Relaxed structures: Ba4Pd3

In Ba4Pd3, one Pd atom in 12 was replaced by Li, Ni or Au. All runs used one cell of 28 atoms, in which the atoms and the lattice relaxed.

Ba4Pd3 (I-43d), relaxed in r2SCAN:
{"group": "I-43d", "cell": {"a": 9.807}, "sites": [["Ba", "16c", 0.0629, 0.0629, 0.0629], ["Pd", "12a", 0, 0.25, 0.375]]}

Ba4Pd3 (I-43d), relaxed in PBEsol:
{"group": "I-43d", "cell": {"a": 9.591}, "sites": [["Ba", "16c", 0.0649, 0.0649, 0.0649], ["Pd", "12a", 0, 0.25, 0.375]]}

Ba4Pd3 (I-43d), relaxed in r2SCAN+rVV10:
{"group": "I-43d", "cell": {"a": 9.703}, "sites": [["Ba", "16c", 0.0646, 0.0646, 0.0646], ["Pd", "12a", 0, 0.25, 0.375]]}

Li substituting for Pd in Ba4Pd3 (I-43d), 1 in 12, relaxed in r2SCAN:
{"group": "P-4", "cell": {"a": 9.905, "c": 9.836}, "sites": [["Ba", "4h", 0.0638, 0.1941, 0.1771], ["Ba", "4h", 0.0739, 0.3305, 0.5634], ["Ba", "4h", 0.1897, 0.5605, 0.9335], ["Ba", "4h", 0.3111, 0.5601, 0.3116], ["Li", "1b", 0, 0, 0.5], ["Pd", "1c", 0.5, 0.5, 0], ["Pd", "2g", 0, 0.5, 0.2504], ["Pd", "4h", 0.124, 0.2492, 0.8693], ["Pd", "4h", 0.2444, 0.637, 0.6212]]}

Li substituting for Pd in Ba4Pd3 (I-43d), 1 in 12, relaxed in PBEsol:
{"group": "P-4", "cell": {"a": 9.679, "c": 9.618}, "sites": [["Ba", "4h", 0.0664, 0.1922, 0.1776], ["Ba", "4h", 0.076, 0.3321, 0.5602], ["Ba", "4h", 0.1872, 0.5615, 0.9353], ["Ba", "4h", 0.3131, 0.5615, 0.3093], ["Li", "1b", 0, 0, 0.5], ["Pd", "1c", 0.5, 0.5, 0], ["Pd", "2g", 0, 0.5, 0.2498], ["Pd", "4h", 0.1227, 0.2481, 0.8674], ["Pd", "4h", 0.2436, 0.6367, 0.6212]]}

Li substituting for Pd in Ba4Pd3 (I-43d), 1 in 12, relaxed in r2SCAN+rVV10:
{"group": "P-4", "cell": {"a": 9.798, "c": 9.737}, "sites": [["Ba", "4h", 0.0659, 0.1924, 0.1782], ["Ba", "4h", 0.0751, 0.3317, 0.5613], ["Ba", "4h", 0.1878, 0.5618, 0.9355], ["Ba", "4h", 0.313, 0.562, 0.31], ["Li", "1b", 0, 0, 0.5], ["Pd", "1c", 0.5, 0.5, 0], ["Pd", "2g", 0, 0.5, 0.2491], ["Pd", "4h", 0.1235, 0.2488, 0.8687], ["Pd", "4h", 0.2448, 0.6363, 0.6217]]}

Ni substituting for Pd in Ba4Pd3 (I-43d), 1 in 12, relaxed in r2SCAN:
{"group": "P-4", "cell": {"a": 9.778, "c": 9.813}, "sites": [["Ba", "4h", 0.0611, 0.3087, 0.5606], ["Ba", "4h", 0.0632, 0.1868, 0.1878], ["Ba", "4h", 0.1869, 0.5629, 0.9377], ["Ba", "4h", 0.3125, 0.5641, 0.3128], ["Ni", "1b", 0, 0, 0.5], ["Pd", "1c", 0.5, 0.5, 0], ["Pd", "2g", 0, 0.5, 0.2485], ["Pd", "4h", 0.1251, 0.2495, 0.8748], ["Pd", "4h", 0.2506, 0.6256, 0.6253]]}

Ni substituting for Pd in Ba4Pd3 (I-43d), 1 in 12, relaxed in PBEsol:
{"group": "P-4", "cell": {"a": 9.564, "c": 9.589}, "sites": [["Ba", "4h", 0.0633, 0.311, 0.559], ["Ba", "4h", 0.0651, 0.1845, 0.1905], ["Ba", "4h", 0.1848, 0.565, 0.9398], ["Ba", "4h", 0.3146, 0.5657, 0.3107], ["Ni", "1b", 0, 0, 0.5], ["Pd", "1c", 0.5, 0.5, 0], ["Pd", "2g", 0, 0.5, 0.2491], ["Pd", "4h", 0.1248, 0.2495, 0.8752], ["Pd", "4h", 0.2503, 0.6252, 0.6252]]}

Ni substituting for Pd in Ba4Pd3 (I-43d), 1 in 12, relaxed in r2SCAN+rVV10:
{"group": "P-4", "cell": {"a": 9.674, "c": 9.707}, "sites": [["Ba", "4h", 0.0628, 0.3104, 0.559], ["Ba", "4h", 0.065, 0.1849, 0.1897], ["Ba", "4h", 0.1851, 0.5646, 0.9395], ["Ba", "4h", 0.3143, 0.5657, 0.3111], ["Ni", "1b", 0, 0, 0.5], ["Pd", "1c", 0.5, 0.5, 0], ["Pd", "2g", 0, 0.5, 0.2489], ["Pd", "4h", 0.1251, 0.2495, 0.8751], ["Pd", "4h", 0.2505, 0.6249, 0.6253]]}

Au substituting for Pd in Ba4Pd3 (I-43d), 1 in 12, relaxed in r2SCAN:
{"group": "P-4", "cell": {"a": 9.841, "c": 9.811}, "sites": [["Au", "1b", 0, 0, 0.5], ["Ba", "4h", 0.0625, 0.1893, 0.1853], ["Ba", "4h", 0.066, 0.3183, 0.5636], ["Ba", "4h", 0.1878, 0.5624, 0.937], ["Ba", "4h", 0.3124, 0.5617, 0.3123], ["Pd", "1c", 0.5, 0.5, 0], ["Pd", "2g", 0, 0.5, 0.2517], ["Pd", "4h", 0.1257, 0.2501, 0.8744], ["Pd", "4h", 0.2486, 0.6276, 0.6241]]}

Au substituting for Pd in Ba4Pd3 (I-43d), 1 in 12, relaxed in PBEsol:
{"group": "P-4", "cell": {"a": 9.624, "c": 9.597}, "sites": [["Au", "1b", 0, 0, 0.5], ["Ba", "4h", 0.0648, 0.1873, 0.1871], ["Ba", "4h", 0.068, 0.3203, 0.5613], ["Ba", "4h", 0.1857, 0.5642, 0.9393], ["Ba", "4h", 0.3145, 0.5638, 0.3102], ["Pd", "1c", 0.5, 0.5, 0], ["Pd", "2g", 0, 0.5, 0.2517], ["Pd", "4h", 0.1254, 0.2499, 0.874], ["Pd", "4h", 0.2488, 0.6277, 0.6243]]}

Au substituting for Pd in Ba4Pd3 (I-43d), 1 in 12, relaxed in r2SCAN+rVV10:
{"group": "P-4", "cell": {"a": 9.734, "c": 9.708}, "sites": [["Au", "1b", 0, 0, 0.5], ["Ba", "4h", 0.0646, 0.1874, 0.187], ["Ba", "4h", 0.0676, 0.32, 0.5616], ["Ba", "4h", 0.186, 0.564, 0.939], ["Ba", "4h", 0.3142, 0.5637, 0.3105], ["Pd", "1c", 0.5, 0.5, 0], ["Pd", "2g", 0, 0.5, 0.2513], ["Pd", "4h", 0.1253, 0.2499, 0.8741], ["Pd", "4h", 0.2489, 0.6278, 0.6243]]}
